Relaxed structures: Ni2AgAl3

Films of Ni2AgAl3 with (110) faces were cut to different thicknesses. Each has the bulk's composition, and bare surfaces. Indices refer to the conventional cell of the ordered crystal (P4/mmm). The in-plane lattice was held at the bulk's, and all atoms relaxed.

Ni2AgAl3 (P4/mmm), relaxed in r2SCAN+rVV10:
{"group": "P4/mmm", "cell": {"a": 2.864, "c": 9.573}, "sites": [["Ag", "1a", 0, 0, 0], ["Al", "1d", 0.5, 0.5, 0.5], ["Al", "2h", 0.5, 0.5, 0.2035], ["Ni", "2g", 0, 0, 0.349]]}

The (110) surface of Ni2AgAl3 (P4/mmm), 4.1 Å film, relaxed in r2SCAN:
12
Lattice="9.6001 0 0 0 4.0603 0 0 0 15.0327" pbc="T T F"
Al 4.8 0 6.336
Al 1.999 0 6.537
Al 7.601 0 6.537
Ag 0 2.03 6.462
Ni 3.461 2.03 6.61
Ni 6.139 2.03 6.61
Ni 3.461 0 8.423
Ni 6.139 0 8.423
Al 1.999 2.03 8.496
Al 7.601 2.03 8.496
Ag 0 0 8.571
Al 4.8 2.03 8.696

The (110) surface of Ni2AgAl3 (P4/mmm), 4.1 Å film, relaxed in PBEsol:
12
Lattice="9.5101 0 0 0 4.0653 0 0 0 15.0327" pbc="T T F"
Al 4.755 0 6.32
Al 1.954 0 6.52
Al 7.556 0 6.52
Ag 0 2.033 6.466
Ni 3.42 2.033 6.619
Ni 6.09 2.033 6.619
Ni 3.42 0 8.414
Ni 6.09 0 8.414
Al 1.954 2.033 8.513
Al 7.556 2.033 8.513
Ag 0 0 8.567
Al 4.755 2.033 8.713

The (110) surface of Ni2AgAl3 (P4/mmm), 4.1 Å film, relaxed in r2SCAN+rVV10:
12
Lattice="9.5769 0 0 0 4.0491 0 0 0 15.0327" pbc="T T F"
Al 4.788 0 6.313
Al 1.995 0 6.529
Al 7.582 0 6.529
Ag 0 2.025 6.466
Ni 3.458 2.025 6.62
Ni 6.119 2.025 6.62
Ni 3.458 0 8.413
Ni 6.119 0 8.413
Al 1.995 2.025 8.503
Al 7.582 2.025 8.503
Ag 0 0 8.566
Al 4.788 2.025 8.72

The (110) surface of Ni2AgAl3 (P4/mmm), 6.1 Å film, relaxed in r2SCAN:
18
Lattice="9.6001 0 0 0 4.0603 0 0 0 17.0653" pbc="T T F"
Al 4.8 0 6.419
Ag 0 2.03 6.402
Al 1.969 0 6.479
Al 7.631 0 6.479
Ni 3.367 2.03 6.642
Ni 6.233 2.03 6.642
Ag 0 0 8.533
Ni 3.364 0 8.533
Ni 6.236 0 8.533
Al 1.903 2.03 8.533
Al 4.8 2.03 8.533
Al 7.697 2.03 8.533
Ni 3.367 2.03 10.423
Ni 6.233 2.03 10.423
Al 1.969 0 10.586
Al 4.8 0 10.646
Al 7.631 0 10.586
Ag 0 2.03 10.664

The (110) surface of Ni2AgAl3 (P4/mmm), 6.1 Å film, relaxed in PBEsol:
18
Lattice="9.5101 0 0 0 4.0653 0 0 0 17.0653" pbc="T T F"
Al 4.755 0 6.425
Ag 0 2.033 6.401
Al 1.917 0 6.46
Al 7.593 0 6.46
Ni 3.322 2.033 6.642
Ni 6.188 2.033 6.642
Ag 0 0 8.533
Ni 3.311 0 8.533
Ni 6.2 0 8.533
Al 1.856 2.033 8.533
Al 4.755 2.033 8.533
Al 7.654 2.033 8.533
Ni 3.322 2.033 10.423
Ni 6.188 2.033 10.423
Al 1.917 0 10.605
Al 4.755 0 10.641
Al 7.593 0 10.605
Ag 0 2.033 10.664

The (110) surface of Ni2AgAl3 (P4/mmm), 6.1 Å film, relaxed in r2SCAN+rVV10:
18
Lattice="9.5769 0 0 0 4.0491 0 0 0 17.0653" pbc="T T F"
Al 4.788 0 6.419
Ag 0 2.025 6.411
Al 1.959 0 6.474
Al 7.618 0 6.474
Ni 3.355 2.025 6.648
Ni 6.221 2.025 6.648
Ag 0 0 8.533
Ni 3.352 0 8.533
Ni 6.225 0 8.533
Al 1.891 2.025 8.533
Al 4.788 2.025 8.533
Al 7.686 2.025 8.533
Ni 3.355 2.025 10.417
Ni 6.221 2.025 10.417
Al 1.959 0 10.591
Al 4.788 0 10.646
Al 7.618 0 10.591
Ag 0 2.025 10.655

The (110) surface of Ni2AgAl3 (P4/mmm), 8.1 Å film, relaxed in r2SCAN:
24
Lattice="9.6001 0 0 0 4.0603 0 0 0 19.098" pbc="T T F"
Al 1.991 0 6.441
Al 7.61 0 6.441
Ag 0 2.03 6.422
Al 4.8 0 6.452
Ni 3.378 2.03 6.65
Ni 6.222 2.03 6.65
Ag 0 0 8.511
Al 1.917 2.03 8.51
Al 7.683 2.03 8.51
Ni 3.33 0 8.564
Ni 6.27 0 8.564
Al 4.8 2.03 8.551
Al 4.8 0 10.547
Ni 3.33 2.03 10.534
Ni 6.27 2.03 10.534
Al 1.917 0 10.588
Al 7.683 0 10.588
Ag 0 2.03 10.587
Ni 3.378 0 12.448
Ni 6.222 0 12.448
Al 4.8 2.03 12.646
Ag 0 0 12.676
Al 1.991 2.03 12.657
Al 7.61 2.03 12.657

The (110) surface of Ni2AgAl3 (P4/mmm), 8.1 Å film, relaxed in PBEsol:
24
Lattice="9.5101 0 0 0 4.0653 0 0 0 19.098" pbc="T T F"
Al 1.94 0 6.424
Al 4.755 0 6.444
Al 7.57 0 6.424
Ag 0 2.033 6.431
Ni 3.341 2.033 6.648
Ni 6.169 2.033 6.648
Ag 0 0 8.515
Al 1.879 2.033 8.51
Al 7.631 2.033 8.51
Ni 3.285 0 8.556
Ni 6.225 0 8.556
Al 4.755 2.033 8.557
Al 4.755 0 10.541
Ni 3.285 2.033 10.542
Ni 6.225 2.033 10.542
Al 1.879 0 10.588
Al 7.631 0 10.588
Ag 0 2.033 10.583
Ni 3.341 0 12.45
Ni 6.169 0 12.45
Ag 0 0 12.667
Al 1.94 2.033 12.674
Al 4.755 2.033 12.654
Al 7.57 2.033 12.674

The (110) surface of Ni2AgAl3 (P4/mmm), 8.1 Å film, relaxed in r2SCAN+rVV10:
24
Lattice="9.5769 0 0 0 4.0491 0 0 0 19.098" pbc="T T F"
Al 1.978 0 6.439
Al 7.599 0 6.439
Ag 0 2.025 6.432
Al 4.788 0 6.452
Ni 3.368 2.025 6.657
Ni 6.209 2.025 6.657
Ag 0 0 8.516
Al 1.906 2.025 8.512
Al 7.671 2.025 8.512
Ni 3.319 0 8.565
Ni 6.257 0 8.565
Al 4.788 2.025 8.554
Al 4.788 0 10.544
Ni 3.319 2.025 10.533
Ni 6.257 2.025 10.533
Al 1.906 0 10.586
Al 7.671 0 10.586
Ag 0 2.025 10.582
Ni 3.368 0 12.441
Ni 6.209 0 12.441
Al 4.788 2.025 12.646
Ag 0 0 12.666
Al 1.978 2.025 12.659
Al 7.599 2.025 12.659

The (110) surface of Ni2AgAl3 (P4/mmm), 10.2 Å film, relaxed in r2SCAN:
30
Lattice="9.6001 0 0 0 4.0603 0 0 0 21.1307" pbc="T T F"
Al 1.995 0 6.441
Al 7.605 0 6.441
Ag 0 2.03 6.417
Al 4.8 0 6.45
Ni 3.378 2.03 6.63
Ni 6.222 2.03 6.63
Ag 0 0 8.508
Al 1.936 2.03 8.497
Al 7.664 2.03 8.497
Ni 3.349 0 8.567
Ni 6.251 0 8.567
Al 4.8 2.03 8.551
Al 1.944 0 10.565
Al 4.8 0 10.565
Al 7.657 0 10.565
Ag 0 2.03 10.565
Ni 3.318 2.03 10.565
Ni 6.282 2.03 10.565
Ag 0 0 12.623
Ni 3.349 0 12.563
Ni 6.251 0 12.563
Al 1.936 2.03 12.633
Al 4.8 2.03 12.58
Al 7.664 2.03 12.633
Ni 3.378 2.03 14.5
Ni 6.222 2.03 14.5
Al 1.995 0 14.689
Al 4.8 0 14.68
Al 7.605 0 14.689
Ag 0 2.03 14.714

The (110) surface of Ni2AgAl3 (P4/mmm), 10.2 Å film, relaxed in PBEsol:
30
Lattice="9.5101 0 0 0 4.0653 0 0 0 21.1307" pbc="T T F"
Al 1.943 0 6.428
Al 4.755 0 6.444
Al 7.567 0 6.428
Ag 0 2.033 6.429
Ni 3.335 2.033 6.63
Ni 6.175 2.033 6.63
Ag 0 0 8.516
Al 1.893 2.033 8.498
Al 7.617 2.033 8.498
Ni 3.305 0 8.562
Ni 6.205 0 8.562
Al 4.755 2.033 8.552
Al 1.905 0 10.565
Al 4.755 0 10.565
Al 7.605 0 10.565
Ag 0 2.033 10.565
Ni 3.279 2.033 10.565
Ni 6.231 2.033 10.565
Ag 0 0 12.615
Ni 3.305 0 12.568
Ni 6.205 0 12.568
Al 1.893 2.033 12.633
Al 4.755 2.033 12.579
Al 7.617 2.033 12.633
Ni 3.335 2.033 14.5
Ni 6.175 2.033 14.5
Al 1.943 0 14.703
Al 4.755 0 14.686
Al 7.567 0 14.703
Ag 0 2.033 14.702

The (110) surface of Ni2AgAl3 (P4/mmm), 10.2 Å film, relaxed in r2SCAN+rVV10:
30
Lattice="9.5769 0 0 0 4.0491 0 0 0 21.1307" pbc="T T F"
Al 1.983 0 6.443
Al 7.594 0 6.443
Ag 0 2.025 6.432
Al 4.788 0 6.453
Ni 3.367 2.025 6.641
Ni 6.21 2.025 6.641
Ag 0 0 8.518
Al 1.924 2.025 8.504
Al 7.653 2.025 8.504
Ni 3.338 0 8.57
Ni 6.239 0 8.57
Al 4.788 2.025 8.556
Al 1.934 0 10.565
Al 4.788 0 10.565
Al 7.643 0 10.565
Ag 0 2.025 10.565
Ni 3.312 2.025 10.565
Ni 6.265 2.025 10.565
Ag 0 0 12.613
Ni 3.338 0 12.561
Ni 6.239 0 12.561
Al 1.924 2.025 12.627
Al 4.788 2.025 12.575
Al 7.653 2.025 12.627
Ni 3.367 2.025 14.49
Ni 6.21 2.025 14.49
Al 1.983 0 14.688
Al 4.788 0 14.678
Al 7.594 0 14.688
Ag 0 2.025 14.698
